Relaxed structures: Hf3Se5Te

In a sheet of Hf3Se5Te, a fraction x of the Te atoms was replaced by S. Every composition used one cell of 18 atoms with 2 of these sites, and the atoms and the in-plane lattice relaxed.

A sheet of Hf3Se5Te, relaxed in PBE (GPAW):
18
Lattice="10.0526 -0.0155 0 -1.4443 7.4998 0 0 0 16.4217" pbc="T T F"
Te 5.007 2.909 6.459
Te 4.285 6.659 6.459
Se 2.131 0.409 6.774
Se 8.661 1.66 6.779
Se 1.409 4.159 6.774
Se 7.939 5.41 6.779
Hf 0.007 0.001 8.347
Hf 6.493 1.239 8.323
Hf 2.833 2.49 8.339
Hf -0.715 3.751 8.347
Hf 5.771 4.989 8.323
Hf 2.111 6.239 8.339
Se 4.322 0.83 9.85
Se 0.711 2.081 9.919
Se 7.155 3.319 9.872
Se 3.6 4.579 9.85
Se -0.011 5.831 9.919
Se 6.433 7.069 9.872

A sheet of Hf6Se10TeS, relaxed in PBE (GPAW):
18
Lattice="9.9844 -0.009 0 -1.4297 7.4336 0 0 0 16.4196" pbc="T T F"
Te 4.278 6.601 6.441
Se 8.566 1.654 6.749
Se 2.128 0.428 6.751
Se 1.43 4.108 6.751
Se 7.858 5.356 6.756
S 4.984 2.886 6.954
Hf 9.981 -0.004 8.329
Hf 6.415 1.269 8.319
Hf 2.867 2.477 8.318
Hf -0.708 3.712 8.328
Hf 5.714 4.913 8.321
Hf 2.107 6.188 8.33
Se 4.285 0.798 9.887
Se 0.725 2.062 9.907
Se 7.15 3.297 9.907
Se 3.56 4.563 9.889
Se -0.017 5.784 9.899
Se 6.384 7.012 9.876

A sheet of Hf3Se5S, relaxed in PBE (GPAW):
18
Lattice="9.9104 -0.0104 0 -1.4202 7.3819 0 0 0 16.3804" pbc="T T F"
Se 2.144 0.411 6.686
Se 8.468 1.626 6.683
Se 1.434 4.102 6.686
Se 7.758 5.317 6.683
S 4.965 2.867 6.898
S 4.255 6.558 6.898
Hf 9.907 -0.011 8.263
Hf 6.351 1.22 8.278
Hf 2.853 2.461 8.269
Hf 9.196 3.68 8.263
Hf 5.641 4.911 8.278
Hf 2.143 6.152 8.269
Se 0.704 2.049 9.84
Se -0.006 5.74 9.84
Se 4.232 0.813 9.882
Se 7.087 3.275 9.868
Se 3.522 4.504 9.882
Se 6.377 6.966 9.868
